Relaxed structures: Ge3C

Films of Ge3C with (11-20) faces were cut to different thicknesses. Each has the bulk's composition, and bare surfaces. The in-plane lattice was held at the bulk's, and all atoms relaxed.

Ge3C (P3m1), relaxed in PBEsol (GPAW):
{"group": "P3m1", "cell": {"a": 3.603, "c": 12.205}, "sites": [["C", "1a", 0, 0, 0.4176], ["C", "1c", "2/3", "1/3", 0.8331], ["Ge", "1a", 0, 0, 0.0807], ["Ge", "1a", 0, 0, 0.5807], ["Ge", "1a", 0, 0, 0.8802], ["Ge", "1b", "1/3", "2/3", 0.1686], ["Ge", "1b", "1/3", "2/3", 0.3703], ["Ge", "1c", "2/3", "1/3", 0.6687]]}

The (11-20) surface of Ge3C (P3m1), 3.6 Å film, relaxed in PBEsol (GPAW):
16
Lattice="12.2048 0 0 0 6.2413 0 0 0 14.8017" pbc="T T F"
Ge 11.264 3.121 5.801
Ge 5.244 3.121 5.979
C 6.936 3.121 6.938
Ge 1.141 3.121 7.071
C 2.116 1.56 7.401
Ge 4.002 1.56 7.401
Ge 7.86 1.56 7.401
Ge 10.255 1.56 7.401
C 2.116 4.681 7.401
Ge 4.002 4.681 7.401
Ge 7.86 4.681 7.401
Ge 10.255 4.681 7.401
Ge 1.141 0 7.731
C 6.936 0 7.863
Ge 5.244 0 8.823
Ge 11.264 0 9

The (11-20) surface of Ge3C (P3m1), 5.4 Å film, relaxed in PBEsol (GPAW):
24
Lattice="12.2048 0 0 0 6.2413 0 0 0 16.6035" pbc="T T F"
Ge 11.148 3.548 5.869
Ge 5.337 2.706 6.214
Ge 3.993 4.842 6.554
Ge 7.725 1.232 6.845
Ge 10.229 1.447 6.797
C 2.145 4.995 6.796
Ge 1.174 3.313 6.946
C 6.81 2.91 7.553
Ge 5.101 0.006 8.302
C 1.983 1.972 8.302
Ge 3.949 2.322 8.302
Ge 10.337 3.878 8.302
Ge 7.903 4.411 8.302
Ge 11.364 6.149 8.302
Ge 1.595 6.189 8.302
C 7.101 6.221 8.302
C 6.81 2.91 9.051
Ge 1.174 3.313 9.658
Ge 7.725 1.232 9.759
Ge 10.229 1.447 9.807
C 2.145 4.995 9.807
Ge 3.993 4.842 10.05
Ge 5.337 2.706 10.39
Ge 11.148 3.548 10.735

The (11-20) surface of Ge3C (P3m1), 7.2 Å film, relaxed in PBEsol (GPAW):
32
Lattice="12.2048 0 0 0 6.2413 0 0 0 18.4052" pbc="T T F"
Ge 11.236 3.483 5.643
Ge 5.407 2.81 5.761
Ge 10.22 1.58 6.816
Ge 4.02 4.662 6.827
Ge 7.796 1.346 6.95
C 6.894 3.052 6.994
Ge 1.127 3.209 6.99
C 2.16 4.844 7.114
Ge 4.032 2.243 8.012
Ge 10.171 3.976 8.026
C 2.028 1.955 8.269
Ge 7.651 4.284 8.307
Ge 11.219 6.201 8.335
Ge 5.096 0.032 8.355
C 7.084 0.074 8.377
Ge 1.497 6.178 8.384
Ge 1.497 3.057 10.021
Ge 5.096 3.153 10.05
C 7.084 3.195 10.029
Ge 7.651 1.163 10.099
Ge 11.219 3.08 10.07
C 2.028 5.076 10.137
Ge 10.171 0.856 10.379
Ge 4.032 5.363 10.393
C 2.16 1.724 11.292
Ge 1.127 0.088 11.415
C 6.894 6.173 11.411
Ge 7.796 4.466 11.455
Ge 4.02 1.542 11.578
Ge 10.22 4.701 11.589
Ge 5.407 5.93 12.644
Ge 11.236 0.363 12.762

The (11-20) surface of Ge3C (P3m1), 9.0 Å film, relaxed in PBEsol (GPAW):
40
Lattice="12.2048 0 0 0 6.2413 0 0 0 20.2069" pbc="T T F"
Ge 11.265 3.555 5.698
Ge 5.476 2.707 5.758
Ge 10.195 1.569 6.663
Ge 4.005 4.598 6.707
Ge 7.789 1.336 6.968
C 6.9 3.066 7.012
Ge 1.123 3.205 7.084
C 2.174 4.829 7.164
Ge 5.097 0.06 8.129
Ge 4.024 2.263 8.079
Ge 10.149 3.984 8.061
Ge 11.206 6.194 8.136
C 7.075 0.072 8.417
C 2.018 1.958 8.406
Ge 7.625 4.25 8.374
Ge 1.469 6.183 8.416
Ge 10.179 0.936 10.103
Ge 7.68 1.138 10.103
Ge 1.478 3.086 10.103
Ge 5.126 3.137 10.103
Ge 11.202 3.13 10.103
C 7.136 3.22 10.103
C 2.052 5.182 10.103
Ge 4.061 5.34 10.103
C 7.075 0.072 11.789
C 2.018 1.958 11.801
Ge 7.625 4.25 11.833
Ge 1.469 6.183 11.791
Ge 5.097 0.06 12.078
Ge 4.024 2.263 12.128
Ge 10.149 3.984 12.146
Ge 11.206 6.194 12.071
C 2.174 4.829 13.043
Ge 1.123 3.205 13.123
Ge 7.789 1.336 13.239
C 6.9 3.066 13.195
Ge 10.195 1.569 13.544
Ge 4.005 4.598 13.5
Ge 5.476 2.707 14.449
Ge 11.265 3.555 14.509
